Relaxed structures: TaS2

The amount of In in a sheet of TaS2 was varied, by putting it in place of one Ta atom in cells of 36, 21 and 12 atoms. In each cell the atoms and the in-plane lattice relaxed.

In substituting for Ta in a sheet of TaS2, 8.33% In, relaxed in PBE (VASP):
36
Lattice="10.2868 5.9391 0 -10.2868 5.9391 0 0 0 15.9587" pbc="T T F"
S -5.109 4.934 6.449
S 5.109 4.934 6.449
S -1.718 4.987 6.449
S 1.718 4.987 6.449
S -3.46 7.897 6.449
S 3.46 7.897 6.449
S -3.429 1.98 6.47
S 3.429 1.98 6.47
S 0 2.131 6.495
S -8.441 4.874 6.495
S 8.441 4.874 6.495
S 0 7.919 6.47
In 0 0 7.979
Ta -5.143 2.97 7.979
Ta 5.143 2.97 7.979
Ta -1.764 3.056 7.979
Ta 1.764 3.056 7.979
Ta -6.758 5.939 7.979
Ta -3.429 5.939 7.979
Ta 0 5.939 7.979
Ta 3.429 5.939 7.979
Ta 6.758 5.939 7.979
Ta -1.764 8.822 7.979
Ta 1.764 8.822 7.979
S -1.845 1.065 9.464
S 1.845 1.065 9.464
S -6.858 3.96 9.488
S -3.46 3.981 9.51
S 0 3.959 9.488
S 3.46 3.981 9.51
S 6.858 3.96 9.488
S -5.109 6.944 9.51
S -1.718 6.891 9.51
S 1.718 6.891 9.51
S 5.109 6.944 9.51
S 0 9.747 9.464

In substituting for Ta in a sheet of TaS2, 14.3% In, relaxed in PBE (VASP):
21
Lattice="6.9236 5.996 0 -8.6545 2.998 0 0 0 15.9587" pbc="T T F"
S -3.436 2.021 6.458
S 0.018 2.112 6.463
S -5.186 4.963 6.458
S -1.763 5.007 6.458
S 5.086 4.956 6.463
S 0.089 7.922 6.463
S 1.731 4.997 6.551
In 0 0 7.979
Ta -5.168 2.88 7.963
Ta 1.846 2.961 7.996
Ta -1.641 3.079 7.963
Ta -0.09 5.915 7.996
Ta -3.577 6.034 7.963
Ta 3.437 6.114 7.996
S -3.462 3.997 9.408
S -1.82 1.072 9.496
S -6.817 4.038 9.496
S 0.032 3.987 9.5
S 3.455 4.031 9.5
S -1.749 6.882 9.496
S 1.705 6.973 9.5

In substituting for Ta in a sheet of TaS2, 25% In, relaxed in PBE (VASP):
12
Lattice="7.0579 0 0 -3.529 6.1123 0 0 0 15.9587" pbc="T T F"
S 3.529 2.037 6.512
S 0 2.14 6.499
S -1.675 5.042 6.499
S 1.675 5.042 6.499
In 0 0 7.979
Ta 3.529 0 7.979
Ta -1.764 3.056 7.979
Ta 1.764 3.056 7.979
S 0 4.075 9.446
S 1.853 1.07 9.46
S 5.204 1.07 9.46
S 3.529 3.972 9.46
